Relaxed structures: GaTaO4

A uniaxial stress strained GaTaO4 along [010]. Positive strain is tensile. Indices refer to the conventional cell of the ordered crystal (Cmmm). On the tetragonal axes of the simpler crystal in which Ga and Ta aren't told apart, [010] is of the type <110>. The atoms and the rest of the lattice relaxed, so that the only stress is the imposed one.

GaTaO4 (Cmmm), relaxed in PBEsol (Quantum ESPRESSO):
{"group": "Cmmm", "cell": {"a": 6.468, "b": 6.676, "c": 3.015}, "sites": [["Ga", "2a", 0, 0, 0], ["O", "4h", 0.196, 0, 0.5], ["O", "4i", 0, 0.3071, 0], ["Ta", "2c", 0, 0.5, 0.5]]}

GaTaO4 (Cmmm), relaxed in vdW-DF2 (VASP):
{"group": "Cmmm", "cell": {"a": 6.641, "b": 6.871, "c": 3.104}, "sites": [["Ga", "2a", 0, 0, 0], ["O", "4h", 0.1965, 0, 0.5], ["O", "4i", 0, 0.3087, 0], ["Ta", "2c", 0, 0.5, 0.5]]}

GaTaO4 (Cmmm), relaxed in optB88-vdW (VASP):
{"group": "Cmmm", "cell": {"a": 6.53, "b": 6.728, "c": 3.05}, "sites": [["Ga", "2a", 0, 0, 0], ["O", "4h", 0.196, 0, 0.5], ["O", "4i", 0, 0.3065, 0], ["Ta", "2c", 0, 0.5, 0.5]]}

GaTaO4 (Cmmm), relaxed in MS2 (VASP):
{"group": "Cmmm", "cell": {"a": 6.476, "b": 6.702, "c": 3.018}, "sites": [["Ga", "2a", 0, 0, 0], ["O", "4h", 0.1948, 0, 0.5], ["O", "4i", 0, 0.3068, 0], ["Ta", "2c", 0, 0.5, 0.5]]}

GaTaO4 (Cmmm), +1% uniaxial strain along [010], relaxed in HSE06 (VASP):
{"group": "Cmmm", "cell": {"a": 6.471, "b": 6.761, "c": 3.015}, "sites": [["Ga", "2a", 0, 0, 0], ["O", "4h", 0.1953, 0, 0.5], ["O", "4i", 0, 0.3087, 0], ["Ta", "2c", 0, 0.5, 0.5]]}

GaTaO4 (Cmmm), +1% uniaxial strain along [010], relaxed in PBEsol (Quantum ESPRESSO):
{"group": "Cmmm", "cell": {"a": 6.469, "b": 6.743, "c": 3.006}, "sites": [["Ga", "2a", 0, 0, 0], ["O", "4h", 0.1956, 0, 0.5], ["O", "4i", 0, 0.3081, 0], ["Ta", "2c", 0, 0.5, 0.5]]}

GaTaO4 (Cmmm), +1% uniaxial strain along [010], relaxed in r2SCAN (VASP):
{"group": "Cmmm", "cell": {"a": 6.485, "b": 6.738, "c": 3.025}, "sites": [["Ga", "2a", 0, 0, 0], ["O", "4h", 0.1953, 0, 0.5], ["O", "4i", 0, 0.307, 0], ["Ta", "2c", 0, 0.5, 0.5]]}

GaTaO4 (Cmmm), +1% uniaxial strain along [010], relaxed in vdW-DF2 (VASP):
{"group": "Cmmm", "cell": {"a": 6.642, "b": 6.94, "c": 3.095}, "sites": [["Ga", "2a", 0, 0, 0], ["O", "4h", 0.1961, 0, 0.5], ["O", "4i", 0, 0.3098, 0], ["Ta", "2c", 0, 0.5, 0.5]]}

GaTaO4 (Cmmm), +1% uniaxial strain along [010], relaxed in optB88-vdW (VASP):
{"group": "Cmmm", "cell": {"a": 6.531, "b": 6.795, "c": 3.041}, "sites": [["Ga", "2a", 0, 0, 0], ["O", "4h", 0.1956, 0, 0.5], ["O", "4i", 0, 0.3074, 0], ["Ta", "2c", 0, 0.5, 0.5]]}

GaTaO4 (Cmmm), +1% uniaxial strain along [010], relaxed in MS2 (VASP):
{"group": "Cmmm", "cell": {"a": 6.476, "b": 6.77, "c": 3.008}, "sites": [["Ga", "2a", 0, 0, 0], ["O", "4h", 0.1944, 0, 0.5], ["O", "4i", 0, 0.3078, 0], ["Ta", "2c", 0, 0.5, 0.5]]}

GaTaO4 (Cmmm), +1% uniaxial strain along [010], relaxed in LDA (SIESTA):
{"group": "Cmmm", "cell": {"a": 6.438, "b": 6.682, "c": 2.995}, "sites": [["Ga", "2a", 0, 0, 0], ["O", "4h", 0.1959, 0, 0.5], ["O", "4i", 0, 0.3075, 0], ["Ta", "2c", 0, 0.5, 0.5]]}

GaTaO4 (Cmmm), +2% uniaxial strain along [010], relaxed in HSE06 (VASP):
{"group": "Cmmm", "cell": {"a": 6.471, "b": 6.828, "c": 3.007}, "sites": [["Ga", "2a", 0, 0, 0], ["O", "4h", 0.1948, 0, 0.5], ["O", "4i", 0, 0.3099, 0], ["Ta", "2c", 0, 0.5, 0.5]]}

GaTaO4 (Cmmm), +2% uniaxial strain along [010], relaxed in PBEsol (Quantum ESPRESSO):
{"group": "Cmmm", "cell": {"a": 6.469, "b": 6.81, "c": 2.998}, "sites": [["Ga", "2a", 0, 0, 0], ["O", "4h", 0.1952, 0, 0.5], ["O", "4i", 0, 0.3092, 0], ["Ta", "2c", 0, 0.5, 0.5]]}

GaTaO4 (Cmmm), +2% uniaxial strain along [010], relaxed in r2SCAN (VASP):
{"group": "Cmmm", "cell": {"a": 6.485, "b": 6.805, "c": 3.016}, "sites": [["Ga", "2a", 0, 0, 0], ["O", "4h", 0.1949, 0, 0.5], ["O", "4i", 0, 0.308, 0], ["Ta", "2c", 0, 0.5, 0.5]]}

GaTaO4 (Cmmm), +2% uniaxial strain along [010], relaxed in vdW-DF2 (VASP):
{"group": "Cmmm", "cell": {"a": 6.643, "b": 7.009, "c": 3.087}, "sites": [["Ga", "2a", 0, 0, 0], ["O", "4h", 0.1956, 0, 0.5], ["O", "4i", 0, 0.3111, 0], ["Ta", "2c", 0, 0.5, 0.5]]}

GaTaO4 (Cmmm), +2% uniaxial strain along [010], relaxed in optB88-vdW (VASP):
{"group": "Cmmm", "cell": {"a": 6.531, "b": 6.862, "c": 3.033}, "sites": [["Ga", "2a", 0, 0, 0], ["O", "4h", 0.1952, 0, 0.5], ["O", "4i", 0, 0.3085, 0], ["Ta", "2c", 0, 0.5, 0.5]]}

GaTaO4 (Cmmm), +2% uniaxial strain along [010], relaxed in MS2 (VASP):
{"group": "Cmmm", "cell": {"a": 6.477, "b": 6.837, "c": 2.999}, "sites": [["Ga", "2a", 0, 0, 0], ["O", "4h", 0.1939, 0, 0.5], ["O", "4i", 0, 0.3089, 0], ["Ta", "2c", 0, 0.5, 0.5]]}

GaTaO4 (Cmmm), +2% uniaxial strain along [010], relaxed in LDA (SIESTA):
{"group": "Cmmm", "cell": {"a": 6.439, "b": 6.748, "c": 2.986}, "sites": [["Ga", "2a", 0, 0, 0], ["O", "4h", 0.1956, 0, 0.5], ["O", "4i", 0, 0.3085, 0], ["Ta", "2c", 0, 0.5, 0.5]]}

GaTaO4 (Cmmm), +3% uniaxial strain along [010], relaxed in HSE06 (VASP):
{"group": "Cmmm", "cell": {"a": 6.472, "b": 6.895, "c": 3.0}, "sites": [["Ga", "2a", 0, 0, 0], ["O", "4h", 0.1944, 0, 0.5], ["O", "4i", 0, 0.3112, 0], ["Ta", "2c", 0, 0.5, 0.5]]}

GaTaO4 (Cmmm), +3% uniaxial strain along [010], relaxed in PBEsol (Quantum ESPRESSO):
{"group": "Cmmm", "cell": {"a": 6.47, "b": 6.877, "c": 2.991}, "sites": [["Ga", "2a", 0, 0, 0], ["O", "4h", 0.1948, 0, 0.5], ["O", "4i", 0, 0.3104, 0], ["Ta", "2c", 0, 0.5, 0.5]]}

GaTaO4 (Cmmm), +3% uniaxial strain along [010], relaxed in r2SCAN (VASP):
{"group": "Cmmm", "cell": {"a": 6.485, "b": 6.872, "c": 3.008}, "sites": [["Ga", "2a", 0, 0, 0], ["O", "4h", 0.1945, 0, 0.5], ["O", "4i", 0, 0.3092, 0], ["Ta", "2c", 0, 0.5, 0.5]]}

GaTaO4 (Cmmm), +3% uniaxial strain along [010], relaxed in vdW-DF2 (VASP):
{"group": "Cmmm", "cell": {"a": 6.644, "b": 7.078, "c": 3.08}, "sites": [["Ga", "2a", 0, 0, 0], ["O", "4h", 0.1952, 0, 0.5], ["O", "4i", 0, 0.3124, 0], ["Ta", "2c", 0, 0.5, 0.5]]}

GaTaO4 (Cmmm), +3% uniaxial strain along [010], relaxed in optB88-vdW (VASP):
{"group": "Cmmm", "cell": {"a": 6.532, "b": 6.93, "c": 3.025}, "sites": [["Ga", "2a", 0, 0, 0], ["O", "4h", 0.1948, 0, 0.5], ["O", "4i", 0, 0.3097, 0], ["Ta", "2c", 0, 0.5, 0.5]]}

GaTaO4 (Cmmm), +3% uniaxial strain along [010], relaxed in MS2 (VASP):
{"group": "Cmmm", "cell": {"a": 6.477, "b": 6.904, "c": 2.99}, "sites": [["Ga", "2a", 0, 0, 0], ["O", "4h", 0.1935, 0, 0.5], ["O", "4i", 0, 0.3101, 0], ["Ta", "2c", 0, 0.5, 0.5]]}

GaTaO4 (Cmmm), +3% uniaxial strain along [010], relaxed in LDA (SIESTA):
{"group": "Cmmm", "cell": {"a": 6.44, "b": 6.815, "c": 2.978}, "sites": [["Ga", "2a", 0, 0, 0], ["O", "4h", 0.1952, 0, 0.5], ["O", "4i", 0, 0.3096, 0], ["Ta", "2c", 0, 0.5, 0.5]]}

GaTaO4 (Cmmm), +3% uniaxial strain along [010], other dimensions held, relaxed in HSE06 (VASP):
{"group": "Cmmm", "cell": {"a": 6.471, "b": 6.895, "c": 3.024}, "sites": [["Ga", "2a", 0, 0, 0], ["O", "4h", 0.1942, 0, 0.5], ["O", "4i", 0, 0.3119, 0], ["Ta", "2c", 0, 0.5, 0.5]]}

GaTaO4 (Cmmm), +3% uniaxial strain along [010], other dimensions held, relaxed in PBEsol (Quantum ESPRESSO):
{"group": "Cmmm", "cell": {"a": 6.468, "b": 6.877, "c": 3.015}, "sites": [["Ga", "2a", 0, 0, 0], ["O", "4h", 0.1946, 0, 0.5], ["O", "4i", 0, 0.3112, 0], ["Ta", "2c", 0, 0.5, 0.5]]}

GaTaO4 (Cmmm), +3% uniaxial strain along [010], other dimensions held, relaxed in r2SCAN (VASP):
{"group": "Cmmm", "cell": {"a": 6.485, "b": 6.872, "c": 3.034}, "sites": [["Ga", "2a", 0, 0, 0], ["O", "4h", 0.1943, 0, 0.5], ["O", "4i", 0, 0.31, 0], ["Ta", "2c", 0, 0.5, 0.5]]}

GaTaO4 (Cmmm), +3% uniaxial strain along [010], other dimensions held, relaxed in vdW-DF2 (VASP):
{"group": "Cmmm", "cell": {"a": 6.641, "b": 7.078, "c": 3.104}, "sites": [["Ga", "2a", 0, 0, 0], ["O", "4h", 0.1951, 0, 0.5], ["O", "4i", 0, 0.313, 0], ["Ta", "2c", 0, 0.5, 0.5]]}

GaTaO4 (Cmmm), +3% uniaxial strain along [010], other dimensions held, relaxed in optB88-vdW (VASP):
{"group": "Cmmm", "cell": {"a": 6.53, "b": 6.93, "c": 3.05}, "sites": [["Ga", "2a", 0, 0, 0], ["O", "4h", 0.1946, 0, 0.5], ["O", "4i", 0, 0.3104, 0], ["Ta", "2c", 0, 0.5, 0.5]]}

GaTaO4 (Cmmm), +3% uniaxial strain along [010], other dimensions held, relaxed in MS2 (VASP):
{"group": "Cmmm", "cell": {"a": 6.476, "b": 6.904, "c": 3.018}, "sites": [["Ga", "2a", 0, 0, 0], ["O", "4h", 0.1933, 0, 0.5], ["O", "4i", 0, 0.3109, 0], ["Ta", "2c", 0, 0.5, 0.5]]}

GaTaO4 (Cmmm), +3% uniaxial strain along [010], other dimensions held, relaxed in LDA (SIESTA):
{"group": "Cmmm", "cell": {"a": 6.437, "b": 6.815, "c": 3.004}, "sites": [["Ga", "2a", 0, 0, 0], ["O", "4h", 0.1949, 0, 0.5], ["O", "4i", 0, 0.3105, 0], ["Ta", "2c", 0, 0.5, 0.5]]}
